Relaxed structures: ScTi2N2

Films of ScTi2N2 with (010) faces were cut to different thicknesses. Each has the bulk's composition, and bare surfaces. Indices refer to the conventional cell of the ordered crystal (Immm). The in-plane lattice was held at the bulk's, and all atoms relaxed.

The (010) surface of ScTi2N2 (Immm), 4.1 Å film, relaxed in r2SCAN (VASP):
10
Lattice="9.6219 0 0 0 3.1191 0 0 0 15.0533" pbc="T T F"
N 3.117 0 6.421
N 6.505 0 6.421
Ti 1.806 1.56 6.562
Sc 4.811 1.56 6.583
Ti 7.816 1.56 6.562
Sc 0 0 8.47
Ti 3.005 0 8.491
Ti 6.617 0 8.491
N 1.694 1.56 8.632
N 7.928 1.56 8.632

The (010) surface of ScTi2N2 (Immm), 4.1 Å film, relaxed in PBEsol (VASP):
10
Lattice="9.5223 0 0 0 3.0945 0 0 0 15.0533" pbc="T T F"
N 3.093 0 6.433
N 6.43 0 6.433
Ti 1.788 1.547 6.57
Sc 4.761 1.547 6.583
Ti 7.734 1.547 6.57
Sc 0 0 8.47
Ti 2.973 0 8.483
Ti 6.55 0 8.483
N 1.668 1.547 8.621
N 7.854 1.547 8.621

The (010) surface of ScTi2N2 (Immm), 6.2 Å film, relaxed in r2SCAN (VASP):
15
Lattice="9.6219 0 0 0 3.1191 0 0 0 17.1065" pbc="T T F"
N 3.143 0 6.409
N 6.479 0 6.409
Ti 1.866 1.56 6.564
Sc 4.811 1.56 6.633
Ti 7.756 1.56 6.564
Sc 0 0 8.553
Ti 3.018 0 8.553
Ti 6.603 0 8.553
N 1.622 1.56 8.553
N 8 1.56 8.553
Ti 1.866 1.56 10.543
Sc 4.811 1.56 10.473
Ti 7.756 1.56 10.543
N 3.143 0 10.697
N 6.479 0 10.697

The (010) surface of ScTi2N2 (Immm), 6.2 Å film, relaxed in PBEsol (VASP):
15
Lattice="9.5223 0 0 0 3.0945 0 0 0 17.1065" pbc="T T F"
N 3.119 0 6.423
N 6.403 0 6.423
Ti 1.844 1.547 6.579
Sc 4.761 1.547 6.625
Ti 7.679 1.547 6.579
Sc 0 0 8.553
Ti 2.987 0 8.553
Ti 6.536 0 8.553
N 1.613 1.547 8.553
N 7.91 1.547 8.553
Ti 1.844 1.547 10.528
Sc 4.761 1.547 10.482
Ti 7.679 1.547 10.528
N 3.119 0 10.684
N 6.403 0 10.684

The (010) surface of ScTi2N2 (Immm), 8.2 Å film, relaxed in r2SCAN (VASP):
20
Lattice="9.6219 0 0 0 3.1191 0 0 0 19.1598" pbc="T T F"
N 3.141 0 6.41
N 6.481 0 6.41
Ti 1.864 1.56 6.561
Sc 4.811 1.56 6.621
Ti 7.758 1.56 6.561
N 1.622 1.56 8.523
N 8 1.56 8.523
Sc 0 0 8.6
Ti 3.013 0 8.569
Ti 6.609 0 8.569
N 3.189 0 10.637
N 6.433 0 10.637
Ti 1.798 1.56 10.591
Sc 4.811 1.56 10.559
Ti 7.824 1.56 10.591
Sc 0 0 12.538
Ti 2.947 0 12.598
Ti 6.675 0 12.598
N 1.67 1.56 12.75
N 7.952 1.56 12.75

The (010) surface of ScTi2N2 (Immm), 8.2 Å film, relaxed in PBEsol (VASP):
20
Lattice="9.5223 0 0 0 3.0945 0 0 0 19.1598" pbc="T T F"
N 3.12 0 6.433
N 6.403 0 6.433
Ti 1.84 1.547 6.579
Sc 4.761 1.547 6.617
Ti 7.682 1.547 6.579
N 1.609 1.547 8.531
N 7.914 1.547 8.531
Sc 0 0 8.592
Ti 2.98 0 8.577
Ti 6.542 0 8.577
N 3.153 0 10.629
N 6.37 0 10.629
Ti 1.781 1.547 10.583
Sc 4.761 1.547 10.568
Ti 7.741 1.547 10.583
Sc 0 0 12.543
Ti 2.921 0 12.581
Ti 6.602 0 12.581
N 1.641 1.547 12.727
N 7.881 1.547 12.727
